Relaxed structures: Mg5Ag4Zn

One point defect at a time was put into Mg5Ag4Zn: Mg vacancy (site 3 of 3); Zn vacancy. The perfect cell has 40 atoms. Its lattice was held, and the atoms relaxed.

Mg5Ag4Zn (P4/mmm), relaxed in r2SCAN:
{"group": "P4/mmm", "cell": {"a": 3.336, "c": 16.085}, "sites": [["Ag", "2h", 0.5, 0.5, 0.1015], ["Ag", "2h", 0.5, 0.5, 0.3039], ["Mg", "1a", 0, 0, 0], ["Mg", "2g", 0, 0, 0.2027], ["Mg", "2g", 0, 0, 0.4029], ["Zn", "1d", 0.5, 0.5, 0.5]]}

Mg5Ag4Zn (P4/mmm), relaxed in PBEsol:
{"group": "P4/mmm", "cell": {"a": 3.323, "c": 15.956}, "sites": [["Ag", "2h", 0.5, 0.5, 0.1014], ["Ag", "2h", 0.5, 0.5, 0.3034], ["Mg", "1a", 0, 0, 0], ["Mg", "2g", 0, 0, 0.2023], ["Mg", "2g", 0, 0, 0.4023], ["Zn", "1d", 0.5, 0.5, 0.5]]}

A neutral Mg vacancy (site 3 of 3) in Mg5Ag4Zn (P4/mmm), 40-atom cell, relaxed in r2SCAN:
{"group": "I4mm", "cell": {"a": 6.673, "c": 32.17}, "sites": [["Ag", "8c", 0.2342, 0.2342, 0.1543], ["Ag", "8c", 0.2424, 0.2424, 0.8485], ["Ag", "8c", 0.2459, 0.2459, 0.552], ["Ag", "8c", 0.2498, 0.2498, 0.4501], ["Mg", "2a", 0, 0, 0.0014], ["Mg", "2a", 0, 0, 0.1], ["Mg", "2a", 0, 0, 0.3049], ["Mg", "2a", 0, 0, 0.3995], ["Mg", "2a", 0, 0, 0.5008], ["Mg", "2a", 0, 0, 0.6056], ["Mg", "2a", 0, 0, 0.7019], ["Mg", "2a", 0, 0, 0.7948], ["Mg", "2a", 0, 0, 0.9005], ["Mg", "4b", 0, 0.5, 0.0011], ["Mg", "4b", 0, 0.5, 0.1027], ["Mg", "4b", 0, 0.5, 0.2004], ["Mg", "4b", 0, 0.5, 0.2962], ["Mg", "4b", 0, 0.5, 0.3989], ["Zn", "8c", 0.2032, 0.2032, 0.2431]]}

A neutral Mg vacancy (site 3 of 3) in Mg5Ag4Zn (P4/mmm), 40-atom cell, relaxed in PBEsol:
{"group": "I4mm", "cell": {"a": 6.645, "c": 31.913}, "sites": [["Ag", "8c", 0.2335, 0.2335, 0.1543], ["Ag", "8c", 0.2418, 0.2418, 0.8486], ["Ag", "8c", 0.2458, 0.2458, 0.5521], ["Ag", "8c", 0.2496, 0.2496, 0.4502], ["Mg", "2a", 0, 0, 0.0015], ["Mg", "2a", 0, 0, 0.1001], ["Mg", "2a", 0, 0, 0.305], ["Mg", "2a", 0, 0, 0.3995], ["Mg", "2a", 0, 0, 0.5008], ["Mg", "2a", 0, 0, 0.6056], ["Mg", "2a", 0, 0, 0.7015], ["Mg", "2a", 0, 0, 0.7947], ["Mg", "2a", 0, 0, 0.9007], ["Mg", "4b", 0, 0.5, 0.0012], ["Mg", "4b", 0, 0.5, 0.1026], ["Mg", "4b", 0, 0.5, 0.2001], ["Mg", "4b", 0, 0.5, 0.2964], ["Mg", "4b", 0, 0.5, 0.399], ["Zn", "8c", 0.2033, 0.2033, 0.2428]]}

A neutral Zn vacancy in Mg5Ag4Zn (P4/mmm), 40-atom cell, relaxed in r2SCAN:
{"group": "I4/mmm", "cell": {"a": 6.673, "c": 32.17}, "sites": [["Ag", "4e", 0, 0, 0.0949], ["Ag", "4e", 0, 0, 0.2007], ["Ag", "4e", 0, 0, 0.3019], ["Ag", "4e", 0, 0, 0.3985], ["Ag", "8g", 0, 0.5, 0.0972], ["Ag", "8g", 0, 0.5, 0.1989], ["Mg", "8f", 0.25, 0.25, 0.25], ["Mg", "16m", 0.2426, 0.2426, 0.4523], ["Mg", "16m", 0.246, 0.246, 0.1484], ["Zn", "2a", 0, 0, 0], ["Zn", "4c", 0, 0.5, 0]]}

A neutral Zn vacancy in Mg5Ag4Zn (P4/mmm), 40-atom cell, relaxed in PBEsol:
{"group": "I4/mmm", "cell": {"a": 6.645, "c": 31.913}, "sites": [["Ag", "4e", 0, 0, 0.0946], ["Ag", "4e", 0, 0, 0.2009], ["Ag", "4e", 0, 0, 0.3019], ["Ag", "4e", 0, 0, 0.3981], ["Ag", "8g", 0, 0.5, 0.0973], ["Ag", "8g", 0, 0.5, 0.1989], ["Mg", "8f", 0.25, 0.25, 0.25], ["Mg", "16m", 0.2416, 0.2416, 0.4521], ["Mg", "16m", 0.2455, 0.2455, 0.1485], ["Zn", "2a", 0, 0, 0], ["Zn", "4c", 0, 0.5, 0]]}
